Ti8C2SeS (C222)

Ti8C2SeS was modelled from Ti4CS (I-4m2; itself made from Ti2N by substitution) by replacing 50% of the S by Se in an ordered pattern.

How was it computed?
Quantum ESPRESSO relaxed the cell in PBE, with PseudoDojo 0.4.1 norm-conserving PBE pseudopotentials, cutoffs of 80 Ry for the orbitals and 320 Ry for the density, and Gaussian smearing of 0.1 eV. A copy was also relaxed with the machine-learned potential PET-MAD-S 1.6, SCAN (VASP) and PBEsol (VASP).

Computing times, on virtual CPUs of a shared server
Method | k-points | One run
PBE (Quantum ESPRESSO) | 6×6×5 | 6.4 min on 8 CPUs
PBEsol (VASP) | 6×6×5 | not given
SCAN (VASP) | 6×6×5 | not given
PET-MAD-S 1.6 | n/a | under 1 s on 1 CPU
One run is the wall time to compute the 12-atom cell from scratch, at fixed geometry with those k-points, plus any analysis of its bands, orbitals and charges, which differs between methods.

The density of states is a broadened average over interpolated bands, and can be 20% or more from the value at the Fermi level itself. The formation energy's elemental references include diamond-cubic C and the S8 molecule.

Where are the atoms?
The crystal is orthorhombic (C222). Its primitive cell in POSCAR format:
Ti8C2SeS
1.0
2.2638 2.2638 -4.7025
2.2638 2.2638 4.7025
4.5358 -4.5358 0
C Se S Ti
2 1 1 8
Direct
0 0.5 0.7486
0.5 0 0.2514
0 0 0
0.5 0.5 0.5
0.777 0.7145 0.7421
0.2855 0.223 0.2579
0.7441 0.2559 0
0.2532 0.7468 0.5
0.223 0.2855 0.7421
0.7145 0.777 0.2579
0.2559 0.7441 0
0.7468 0.2532 0.5

What is known of its stability?
At 0 K, PET-MAD-S 1.6 finds no imaginary vibration at the zone centre.

What does the calculation predict?
Method | Formation energy (eV/atom) | Volume per atom (Å³) | Bulk modulus (GPa) | Density of states within 0.4 eV of E_F (states/eV per atom)
PBE | −0.510 | 16.10 | n/a | 0.80
PET-MAD-S 1.6 | −0.587 | 15.79 | 119 | n/a
SCAN | −0.572 | 15.82 | n/a | 0.71
PBEsol | −0.535 | 15.59 | n/a | 0.77

It has no band gap in PBE, and the states at the Fermi level are mainly Ti d.